Relaxed structures: TaNO

In TaNO, a fraction x of the Ta atoms was replaced by Nb. Every composition used one cell of 12 atoms with 4 of these sites, and the atoms and the lattice relaxed.

TaNb3N4O4 (Cm), relaxed in PBE (VASP):
{"group": "Cm", "cell": {"a": 13.135, "b": 3.877, "c": 6.785, "beta": 107.76}, "sites": [["N", "2a", 0.0532, 0.5, 0.8607], ["N", "2a", 0.2414, 0, 0.8539], ["N", "2a", 0.2592, 0.5, 0.147], ["N", "2a", 0.4473, 0, 0.1392], ["Nb", "2a", 0.1018, 0.5, 0.2138], ["Nb", "2a", 0.1865, 0.5, 0.8093], ["Nb", "2a", 0.3965, 0, 0.7861], ["O", "2a", 0.1353, 0, 0.2095], ["O", "2a", 0.141, 0.5, 0.5083], ["O", "2a", 0.3595, 0, 0.4917], ["O", "2a", 0.3677, 0.5, 0.7905], ["Ta", "2a", 0.3107, 0, 0.1901]]}
